Relaxed structures: PbTiO3

In PbTiO3, every Ti atom was replaced by Zr, Nb, Sn or Hf. Each began in the structure of PbTiO3, and the atoms and the lattice relaxed within its symmetry.

PbTiO3 (Pm-3m), unstable to distortion according to a learned potential, relaxed in AM05 (VASP):
{"group": "Pm-3m", "cell": {"a": 3.918}, "sites": [["O", "3c", 0, 0.5, 0.5], ["Pb", "1a", 0, 0, 0], ["Ti", "1b", 0.5, 0.5, 0.5]]}

PbZrO3 (Pm-3m), unstable to distortion according to a learned potential, relaxed in AM05 (VASP):
{"group": "Pm-3m", "cell": {"a": 4.14}, "sites": [["O", "3c", 0, 0.5, 0.5], ["Pb", "1a", 0, 0, 0], ["Zr", "1b", 0.5, 0.5, 0.5]]}

PbNbO3 (Pm-3m), relaxed in r2SCAN (our DFT code):
{"group": "Pm-3m", "cell": {"a": 4.059}, "sites": [["Nb", "1b", 0.5, 0.5, 0.5], ["O", "3c", 0, 0.5, 0.5], ["Pb", "1a", 0, 0, 0]]}

PbNbO3 (Pm-3m), relaxed in AM05 (VASP):
{"group": "Pm-3m", "cell": {"a": 4.06}, "sites": [["Nb", "1b", 0.5, 0.5, 0.5], ["O", "3c", 0, 0.5, 0.5], ["Pb", "1a", 0, 0, 0]]}

PbNbO3 (Pm-3m), relaxed in r2SCAN+rVV10 (our DFT code):
{"group": "Pm-3m", "cell": {"a": 4.048}, "sites": [["Nb", "1b", 0.5, 0.5, 0.5], ["O", "3c", 0, 0.5, 0.5], ["Pb", "1a", 0, 0, 0]]}

PbSnO3 (Pm-3m), unstable to distortion according to a learned potential, relaxed in AM05 (VASP):
{"group": "Pm-3m", "cell": {"a": 4.072}, "sites": [["O", "3c", 0, 0.5, 0.5], ["Pb", "1a", 0, 0, 0], ["Sn", "1b", 0.5, 0.5, 0.5]]}

PbSnO3 (Pm-3m), unstable to distortion according to a learned potential, relaxed in r2SCAN+rVV10 (our DFT code):
{"group": "Pm-3m", "cell": {"a": 4.063}, "sites": [["O", "3c", 0, 0.5, 0.5], ["Pb", "1a", 0, 0, 0], ["Sn", "1b", 0.5, 0.5, 0.5]]}

PbHfO3 (Pm-3m), unstable to distortion according to a learned potential, relaxed in r2SCAN (our DFT code):
{"group": "Pm-3m", "cell": {"a": 4.132}, "sites": [["Hf", "1b", 0.5, 0.5, 0.5], ["O", "3c", 0, 0.5, 0.5], ["Pb", "1a", 0, 0, 0]]}

PbHfO3 (Pm-3m), unstable to distortion according to a learned potential, relaxed in AM05 (VASP):
{"group": "Pm-3m", "cell": {"a": 4.103}, "sites": [["Hf", "1b", 0.5, 0.5, 0.5], ["O", "3c", 0, 0.5, 0.5], ["Pb", "1a", 0, 0, 0]]}

PbHfO3 (Pm-3m), unstable to distortion according to a learned potential, relaxed in r2SCAN+rVV10 (our DFT code):
{"group": "Pm-3m", "cell": {"a": 4.12}, "sites": [["Hf", "1b", 0.5, 0.5, 0.5], ["O", "3c", 0, 0.5, 0.5], ["Pb", "1a", 0, 0, 0]]}

PbSnO3 (Pm-3m), held on the lattice of PbTiO3, relaxed in AM05 (VASP):
{"group": "Pm-3m", "cell": {"a": 3.918}, "sites": [["O", "3c", 0, 0.5, 0.5], ["Pb", "1a", 0, 0, 0], ["Sn", "1b", 0.5, 0.5, 0.5]]}
